Monoclinic Mg2WMoO8 from first principles

This crystal was modelled from Ca2WMoO8 (I-4; itself made from CaWO4 by substitution) by replacing Ca by Mg.

How was it computed?
Structure relaxed by PBE in the program Quantum ESPRESSO. Also run on that structure: the hybrid HSE06@PBE (GPAW) and r2SCAN (VASP). Relaxed separately: the machine-learned potential PET-OMat-S.

Computing times, on virtual CPUs of a shared server
Method | k-points | One run
PBE (Quantum ESPRESSO) | 5×5×5 | 2.7 min on 8 CPUs
r2SCAN (VASP) | 5×5×5 | not given
HSE06@PBE (GPAW) | 3×3×3 | not given
PET-OMat-S | n/a | under 1 s on 1 CPU
One run is the wall time to compute the 12-atom cell from scratch, at fixed geometry with those k-points, plus any analysis of its bands, orbitals and charges, which differs between methods.

The cell's proportions changed by 38% as it relaxed. Spin-orbit coupling is left out of the properties listed below, though the crystal holds W.

Where are the atoms?
The crystal is monoclinic (C2). Its primitive cell in extended XYZ format, in Å:
12
Lattice="-0.4266 4.9185 0 -4.8643 0.4263 0 -2.6455 2.6724 6.6939" pbc="T T T"
O -3.901 3.926 5.54
O -6.681 6.764 5.54
O -4.264 6.502 4.512
O -6.317 4.188 4.512
O -1.233 1.462 2.8
O -4.058 3.883 2.8
O -3.869 1.44 0.543
O -1.422 3.905 0.543
Mg -2.859 5.132 3.89
Mg -5.291 5.345 6.098
Mo -2.645 2.672 6.222
W -5.078 2.886 3.858

Mg has 6 O at 2.05 to 2.29 Å; Mo has 6 O at 1.75 to 2.35 Å; W has 6 O at 1.78 to 2.30 Å.

What does the calculation predict?
Property | Method and value
Band gap (eV) | PBE gives 3.36, HSE06@PBE gives 5.18, r2SCAN gives 3.73
Formation energy (eV/atom) | PBE gives −2.325
Volume per atom (Å³) | PBE gives 13.24, PET-OMat-S gives 13.42
Bulk modulus (GPa) | PET-OMat-S gives 42

In PBE the gap is direct; the valence edge is mainly O p; the conduction edge is mainly Mo d and O p.

What is known of its stability?
At 0 K, PET-OMat-S finds no imaginary vibration in a supercell of 48 atoms.